Computed properties of Zr4AuGe (I422)

Zr4AuGe was derived from Zr4RhGe (I422) by replacing Rh by Au.

How was it computed?
r2SCAN: meta-GGA DFT (our DFT code), gave the structure
HSE06: hybrid DFT (our DFT code), relaxed for itself

Computing times, on virtual CPUs of a shared AMD EPYC server
Method | k-points | One run
r2SCAN (our DFT code) | 8×8×8 | 65 s on 1 CPU
OFR2 (VASP) | 8×8×8 | not given
r2SCAN+SOC (our DFT code) | 8×8×8 | 88 s on 2 CPUs
HSE06 (our DFT code) | 7×7×7 | 75 s on 6 CPUs
One run is the wall time to compute the 6-atom cell from scratch, at fixed geometry with those k-points, plus any analysis of its bands, orbitals and charges, which differs between methods.

The plasma energy is the unscreened one, from the bands' slopes on the Fermi surface, which was sampled on a fine grid of its own, and not on the k-mesh. It is not the plasmon's energy, which is shifted by transitions between bands. Among metals that have been measured, Drude fits to optical data mostly come within 10% of such values for simple and noble metals. They are up to about 40% lower for transition metals and their compounds, and lower still for strongly correlated ones. The mean over directions is a root mean square. Spin-orbit coupling can matter with Au: in tests on metals with 5d elements, it lowered the plasma energy by 5% typically and 17% at most. The resistivity is only the part that phonons cause in a perfect, ordered crystal, by the Boltzmann equation with harmonic phonons and no thermal expansion. In tests, half of 74 compounds measured 1.1 to 2 times r2SCAN's value, or 1.2 to 2.1 times PBEsol's, in part from their defects. A quarter measured more, carbides often several times as much, and a few about a third less than was computed. Spin-orbit coupling is left out, and can matter with Au: in tests with Ta, W, Re, Ir and Pt, leaving it out put the resistivity 4 to 36% low. With a mean free path under about 3 nm a real metal's resistivity begins to saturate. That is left out, and may be why PBEsol puts titanium's and vanadium's about 25% high. Vanadium's is 60% high in r2SCAN, which makes its coupling too strong. The mean over directions is the inverse of the mean conductivity, and is near a polycrystal's value. HSE06 tends to make a metal's bands too wide and its moments too large, so a GGA is often nearer to measurement.

What does the calculation predict?
Formation energy (eV/atom): r2SCAN gives −0.571, HSE06 gives −0.545
Volume per atom (Å³): r2SCAN gives 20.69, HSE06 gives 20.59
Resistivity from phonons at 300 K (mean over directions), in μΩ cm: r2SCAN gives 120
Drude plasma energy (mean over directions), in eV: r2SCAN gives 2.96

It has no band gap in r2SCAN, and the states at the Fermi level are mainly Zr d. It has none in HSE06 either.

What is known of its stability?
At 0 K, r2SCAN finds no imaginary vibration in a supercell of 48 atoms.

Where are the atoms?
The crystal is tetragonal (I422). Its primitive cell in JSON:
{"lattice_angstrom": [[-3.3405, 3.3405, 2.7807], [3.3405, -3.3405, 2.7807], [3.3405, 3.3405, -2.7807]], "species": ["Ge", "Zr", "Zr", "Zr", "Zr", "Au"], "fractional": [[0.5, 0.5, 0.0], [0.0948, 0.5948, 0.1895], [0.5948, 0.4052, 0.5], [0.4052, 0.9052, 0.8105], [0.9052, 0.0948, 0.5], [0.0, 0.0, 0.0]]}